Relaxed structures: InAl3O6

One point defect at a time was put into InAl3O6: O vacancy (4-fold site); Al vacancy (site 2 of 3); In interstitial. The perfect cell has 40 atoms. Its lattice was held, and the atoms relaxed.

A neutral In interstitial in InAl3O6 (R3), 40-atom cell, relaxed in PBE (VASP):
{"group": "R3", "cell": {"a": 10.01, "c": 13.462}, "sites": [["Al", "3a", 0, 0, 0.1847], ["Al", "3a", 0, 0, 0.3714], ["Al", "3a", 0, 0, 0.8179], ["Al", "9b", 0.0215, 0.5069, 0.3577], ["Al", "9b", 0.1598, 0.3377, 0.1802], ["Al", "9b", 0.1611, 0.8245, 0.4824], ["In", "3a", 0, 0, 0.0151], ["In", "3a", 0, 0, 0.6029], ["In", "9b", 0.1703, 0.3457, 0.9642], ["O", "9b", 0.0046, 0.6845, 0.0891], ["O", "9b", 0.0088, 0.7969, 0.5835], ["O", "9b", 0.0209, 0.3797, 0.2485], ["O", "9b", 0.0465, 0.8815, 0.2596], ["O", "9b", 0.1148, 0.4481, 0.7579], ["O", "9b", 0.1598, 0.0041, 0.4329], ["O", "9b", 0.1607, 0.0148, 0.7445], ["O", "9b", 0.1647, 0.1476, 0.9024]]}
